LiNbRhGa (F-43m)

This crystal was built from LiNbRhIn (F-43m) by replacing In by Ga.

r2SCAN: meta-GGA DFT (VASP), gave the structure
HSE06: hybrid DFT (VASP), at the r2SCAN geometry
PBEsol: plane-wave DFT (Quantum ESPRESSO), relaxed for itself

Computing times, on virtual CPUs of a shared Intel Xeon server
Method | k-points | One run
r2SCAN (VASP) | 8×8×8 | not given
PBEsol (Quantum ESPRESSO) | 8×8×8 | 76 s on 1 CPU
rSCAN (GPAW) | 8×8×8 | not given
MS-B86bl (VASP) | 8×8×8 | not given
HSE06 (VASP) | 4×4×4 | not given
HSE12s (VASP) | 4×4×4 | not given
RPA@r2SCAN (VASP) | n/a | not given
PBEsol+DMFT (w2dynamics) | 18×18×18 | not given
One run is the wall time to compute the 4-atom cell from scratch, at fixed geometry with those k-points, plus any analysis of its bands, orbitals and charges, which differs between methods. The RPA's time for a cell covers about twenty starts of its program, on the primitive cell and several k-meshes, which count as one run. DMFT's k-points and times are for primitive cells, which can have fewer atoms, and one run covers its bands and all the iterations of its loop.

A mobility here is the drift mobility that phonons alone allow, with no impurities, defects or alloy disorder; a Hall mobility can be 0.6 to 2 times that. It is from the Boltzmann equation at the r2SCAN geometry, with bands fitted to a separate HSE06 run and spin–orbit coupling added. The phonons and couplings are PBEsol's, as the program for them takes no meta-GGA. The phonons are adjusted to match the speeds of sound and zone-centre vibrations of r2SCAN (VASP), and PBEsol's permittivity is lowered by a rule tuned to measured ones. In tests with r2SCAN the mobility was 0.7 to 1.2 times the highest measured one for the purest crystals (Si, Ge, GaAs and InP). Across 33 crystals this ratio was typically 1.3, as it was with PBEsol, and between 0.8 and 5 in four cases out of five. A change of under about 10% can be numerical.

The crystal is cubic (F-43m). Its primitive cell in POSCAR format:
LiNbRhGa
1.0
0 3.051 3.051
3.051 0 3.051
3.051 3.051 0
Li Nb Rh Ga
1 1 1 1
Direct
0 0 0
0.75 0.75 0.75
0.5 0.5 0.5
0.25 0.25 0.25

Property | Method and value
Band gap (eV) | r2SCAN gives 0.60, HSE06 gives 0.99, PBEsol gives 0.39
Formation energy (eV/atom) | r2SCAN gives −0.587, PBEsol gives −0.531
Volume per atom (Å³) | r2SCAN gives 14.20, PBEsol gives 13.94
Electron mobility at 300 K (mean over directions), in cm²/(V s) | r2SCAN gives 508

In r2SCAN the gap is indirect; the valence edge is mainly Rh d and Ga p; the conduction edge is mainly Nb d. Dynamical mean-field theory (PBEsol+DMFT in w2dynamics; U = 3 eV and J = 0.48 eV on Nb d; U = 4.5 eV and J = 0.67 eV on Rh d) describes the paramagnet at 600 K. Such results depend on U and J, and a gap is typically 0.6 eV off. The paramagnet is an insulator, whose gap is set by a wide band with few states. It has a gap of about 0.4 eV and no large unscreened d moment.

At 0 K, r2SCAN finds no imaginary vibration at the zone centre. The RPA's numerical error is about 5 meV per atom in a crystal with a clear gap and 15 in one without, or at times three times that, so it doesn't resolve smaller differences. In RPA@r2SCAN (VASP), at the r2SCAN geometry, this crystal's formation energy from the elements is −0.547 eV/atom.